Relaxed structures: NbW2CN2

Biaxial strain was applied to NbW2CN2 in the (0001) plane. Positive strain is tensile. Indices refer to the conventional cell of the ordered crystal (P-6m2). The atoms and the rest of the lattice relaxed, so that the only stress is the imposed one.

NbW2CN2 (P-6m2), -0.8% biaxial strain in the (0001) plane, relaxed in PBEsol (VASP):
{"group": "P-6m2", "cell": {"a": 2.875, "c": 8.547}, "sites": [["C", "1f", "2/3", "1/3", 0.5], ["N", "2i", "2/3", "1/3", 0.172], ["Nb", "1a", 0, 0, 0], ["W", "2g", 0, 0, 0.3355]]}

NbW2CN2 (P-6m2), -1.6% biaxial strain in the (0001) plane, relaxed in PBEsol (VASP):
{"group": "P-6m2", "cell": {"a": 2.852, "c": 8.581}, "sites": [["C", "1f", "2/3", "1/3", 0.5], ["N", "2i", "2/3", "1/3", 0.1723], ["Nb", "1a", 0, 0, 0], ["W", "2g", 0, 0, 0.3356]]}

NbW2CN2 (P-6m2), -2.4% biaxial strain in the (0001) plane, relaxed in PBEsol (VASP):
{"group": "P-6m2", "cell": {"a": 2.829, "c": 8.615}, "sites": [["C", "1f", "2/3", "1/3", 0.5], ["N", "2i", "2/3", "1/3", 0.1726], ["Nb", "1a", 0, 0, 0], ["W", "2g", 0, 0, 0.3357]]}

NbW2CN2 (P-6m2), -2.4% biaxial strain in the (0001) plane, other dimensions held, relaxed in PBEsol (VASP):
{"group": "P-6m2", "cell": {"a": 2.829, "c": 8.514}, "sites": [["C", "1f", "2/3", "1/3", 0.5], ["N", "2i", "2/3", "1/3", 0.1719], ["Nb", "1a", 0, 0, 0], ["W", "2g", 0, 0, 0.3354]]}
